Relaxed structures: Zr4Co2In5

Biaxial strain was applied to Zr4Co2In5 in the (001) plane. Positive strain is tensile. Indices refer to the conventional cell of the ordered crystal (P2/m). The atoms and the rest of the lattice relaxed, so that the only stress is the imposed one.

Zr4Co2In5 (P2/m), relaxed in PBEsol (Quantum ESPRESSO):
{"group": "P2/m", "cell": {"a": 7.434, "b": 3.254, "c": 8.955, "beta": 94.89}, "sites": [["Co", "2m", 0.0775, 0, 0.6338], ["In", "1d", 0.5, 0, 0], ["In", "2m", 0.1576, 0, 0.1417], ["In", "2m", 0.4605, 0, 0.6678], ["Zr", "2n", 0.1832, 0.5, 0.8405], ["Zr", "2n", 0.2022, 0.5, 0.4397]]}

Zr4Co2In5 (P2/m), -1.5% biaxial strain in the (001) plane, relaxed in PBEsol (Quantum ESPRESSO):
{"group": "P2/m", "cell": {"a": 7.322, "b": 3.205, "c": 9.062, "beta": 95.03}, "sites": [["Co", "2m", 0.0757, 0, 0.634], ["In", "1d", 0.5, 0, 0], ["In", "2m", 0.1617, 0, 0.1431], ["In", "2m", 0.4603, 0, 0.6699], ["Zr", "2n", 0.1814, 0.5, 0.8423], ["Zr", "2n", 0.2044, 0.5, 0.4402]]}

Zr4Co2In5 (P2/m), +1.5% biaxial strain in the (001) plane, relaxed in PBEsol (Quantum ESPRESSO):
{"group": "P2/m", "cell": {"a": 7.545, "b": 3.303, "c": 8.856, "beta": 94.66}, "sites": [["Co", "2m", 0.0786, 0, 0.6333], ["In", "1d", 0.5, 0, 0], ["In", "2m", 0.1542, 0, 0.1406], ["In", "2m", 0.4594, 0, 0.666], ["Zr", "2n", 0.1839, 0.5, 0.839], ["Zr", "2n", 0.2, 0.5, 0.4393]]}

Zr4Co2In5 (P2/m), +3% biaxial strain in the (001) plane, relaxed in PBEsol (Quantum ESPRESSO):
{"group": "P2/m", "cell": {"a": 7.657, "b": 3.352, "c": 8.766, "beta": 94.47}, "sites": [["Co", "2m", 0.0798, 0, 0.6327], ["In", "1d", 0.5, 0, 0], ["In", "2m", 0.1503, 0, 0.1394], ["In", "2m", 0.4571, 0, 0.6642], ["Zr", "2n", 0.1848, 0.5, 0.8376], ["Zr", "2n", 0.198, 0.5, 0.4386]]}

Zr4Co2In5 (P2/m), +3% biaxial strain in the (001) plane, other dimensions held, relaxed in PBEsol (Quantum ESPRESSO):
{"group": "P2/m", "cell": {"a": 7.657, "b": 3.352, "c": 8.956, "beta": 95.01}, "sites": [["Co", "2m", 0.0783, 0, 0.6328], ["In", "1d", 0.5, 0, 0], ["In", "2m", 0.1514, 0, 0.1399], ["In", "2m", 0.4578, 0, 0.6647], ["Zr", "2n", 0.1845, 0.5, 0.8366], ["Zr", "2n", 0.196, 0.5, 0.4391]]}
